Relaxed structures: Sc2RuCo

In Sc2RuCo, one Co atom in 8 was replaced by Al or Mn. All runs used one cell of 32 atoms, in which the atoms and the lattice relaxed.

Sc2RuCo (Fm-3m), relaxed in r2SCAN:
{"group": "Fm-3m", "cell": {"a": 6.298}, "sites": [["Co", "4a", 0, 0, 0], ["Ru", "4b", 0, 0, 0.5], ["Sc", "8c", 0.25, 0.25, 0.25]]}

Sc2RuCo (Fm-3m), relaxed in PBEsol:
{"group": "Fm-3m", "cell": {"a": 6.244}, "sites": [["Co", "4a", 0, 0, 0], ["Ru", "4b", 0, 0, 0.5], ["Sc", "8c", 0.25, 0.25, 0.25]]}

Al substituting for Co in Sc2RuCo (Fm-3m), 1 in 8, relaxed in r2SCAN:
{"group": "Fm-3m", "cell": {"a": 12.662}, "sites": [["Al", "4a", 0, 0, 0], ["Co", "4b", 0, 0, 0.5], ["Co", "24d", 0, 0.25, 0.25], ["Ru", "8c", 0.25, 0.25, 0.25], ["Ru", "24e", 0, 0, 0.2473], ["Sc", "32f", 0.1241, 0.1241, 0.3759], ["Sc", "32f", 0.129, 0.129, 0.129]]}

Al substituting for Co in Sc2RuCo (Fm-3m), 1 in 8, relaxed in PBEsol:
{"group": "Fm-3m", "cell": {"a": 12.553}, "sites": [["Al", "4a", 0, 0, 0], ["Co", "4b", 0, 0, 0.5], ["Co", "24d", 0, 0.25, 0.25], ["Ru", "8c", 0.25, 0.25, 0.25], ["Ru", "24e", 0, 0, 0.247], ["Sc", "32f", 0.124, 0.124, 0.376], ["Sc", "32f", 0.129, 0.129, 0.129]]}

Mn substituting for Co in Sc2RuCo (Fm-3m), 1 in 8, spin-polarized, relaxed in r2SCAN (doubtful):
{"group": "Fm-3m", "cell": {"a": 12.705}, "sites": [["Co", "4b", 0, 0, 0.5], ["Co", "24d", 0, 0.25, 0.25], ["Mn", "4a", 0, 0, 0], ["Ru", "8c", 0.25, 0.25, 0.25], ["Ru", "24e", 0, 0, 0.2466], ["Sc", "32f", 0.1247, 0.1247, 0.3753], ["Sc", "32f", 0.1288, 0.1288, 0.1288]]}

Mn substituting for Co in Sc2RuCo (Fm-3m), 1 in 8, spin-polarized, relaxed in PBEsol:
{"group": "Fm-3m", "cell": {"a": 12.531}, "sites": [["Co", "4b", 0, 0, 0.5], ["Co", "24d", 0, 0.25, 0.25], ["Mn", "4a", 0, 0, 0], ["Ru", "8c", 0.25, 0.25, 0.25], ["Ru", "24e", 0, 0, 0.2465], ["Sc", "32f", 0.1242, 0.1242, 0.3758], ["Sc", "32f", 0.128, 0.128, 0.128]]}
